Computed properties of MgZn2Cd2O5 (Cm)

This crystal was modelled from MgZn4O5 (Cm; itself made from ZnO by substitution) by replacing 50% of the Zn by Cd in an ordered pattern.

Our DFT code relaxed the cell in PBEsol, with our DFT code's soft PAW datasets, plane waves to 420 eV, Gaussian smearing of 0.02 eV. That geometry also served for the hybrid HSE06@PBE (GPAW). A copy was also relaxed with the machine-learned potential SevenNet-l3i5.

Computing times, on virtual CPUs of a shared Intel Xeon (Granite Rapids) server
Method | k-points | One run
PBEsol (our DFT code) | 9×9×4 | 4 min on 1 CPU
r2SCAN+D4 (our DFT code) | 9×9×4 | 4.2 min on 1 CPU
HSE06@PBE (GPAW) | 5×5×2 | not given
SevenNet-l3i5 | n/a | under 1 s on 1 CPU
One run is the wall time to compute the 10-atom cell from scratch, at fixed geometry with those k-points, plus any analysis of its bands, orbitals and charges, which differs between methods.

data_MgZn2Cd2O5
_symmetry_space_group_name_H-M 'Cm'
_symmetry_Int_Tables_number 8
_cell_length_a 11.219
_cell_length_b 3.336
_cell_length_c 8.24
_cell_angle_alpha 90
_cell_angle_beta 120.3
_cell_angle_gamma 90
loop_
_atom_site_label
_atom_site_fract_x
_atom_site_fract_y
_atom_site_fract_z
O1 0.3912 0 0.8458
O2 0.7732 0 0.4101
O3 0.2153 0 0.048
O4 0.6132 0 0.6586
O5 0.9996 0 0.2794
Mg1 0.5963 0 0.407
Cd1 0.0108 0 0.0216
Cd2 0.3972 0 0.5873
Zn1 0.8009 0 0.1919
Zn2 0.2022 0 0.8003

Property | Method and value
Band gap (eV) | PBEsol gives 0.44, HSE06@PBE gives 2.01
Formation energy (eV/atom) | PBEsol gives −1.503, SevenNet-l3i5 gives −1.481
Volume per atom (Å³) | PBEsol gives 13.31, SevenNet-l3i5 gives 14.03
Harmonic-mean electron mass (m_e) | PBEsol gives 0.113
Harmonic-mean hole mass (m_e) | PBEsol gives 0.34

In PBEsol the gap is direct; the valence edge is mainly O p; the conduction edge is mainly Cd s and O s.

Its PBEsol energy of mixing from MgZn4O5 and MgCd4O5 in the Cm structure is +9 meV/atom.